Crystal record: Ir3Ni2PtCu3 (P31m)

This crystal was built from CoNiCu (P3m1; itself made from Ni by substitution) by replacing Co by Ir, then replacing 33.3% of the Ni by Pt in an ordered pattern.

We optimised the atoms and lattice with plane-wave PBE in VASP, keeping the symmetry. For comparison we relaxed it with the machine-learned potential PET-OMat-S and SCAN (VASP).

Computing times, on virtual CPUs of a shared server
Method | k-points | One run
PBE (VASP) | 8×8×5 | 4.2 min on 2 CPUs
SCAN (VASP) | 8×8×5 | 6.6 min on 16 CPUs
PET-OMat-S | n/a | under 1 s on 1 CPU
One run is the wall time to compute the 9-atom cell from scratch, at fixed geometry with those k-points, plus any analysis of its bands, orbitals and charges, which differs between methods.

The density of states is a broadened average over interpolated bands, and can be 20% or more from the value at the Fermi level itself. The spins were started parallel, and another order may lie lower.

The crystal is trigonal, P31m (No. 157), with a = 4.626 Å, c = 6.431 Å. Its sites are Ir 3c (0, 0.6639, 0.668); Pt 1a (0, 0, 0.012); Ni 2b (1/3, 2/3, 0.999); Cu 3c (0, 0.3412, 0.329).

Property | Method and value
Formation energy (eV/atom) | PBE gives 0.036, PET-OMat-S gives 0.041
Spin moment per atom (μB) | PBE gives 0.24, SCAN gives 0.27
Volume per atom (Å³) | PBE gives 13.24, PET-OMat-S gives 13.18, SCAN gives 12.53
Bulk modulus (GPa) | PET-OMat-S gives 217
Density of states within 0.4 eV of E_F (states/eV per atom) | PBE gives 1.15, SCAN gives 0.73

It has no band gap in PBE, and the states at the Fermi level are mainly Ir d and Ni d.

At 0 K, PET-OMat-S finds no imaginary vibration in a supercell of 72 atoms. In PBE it is unstable against its elements.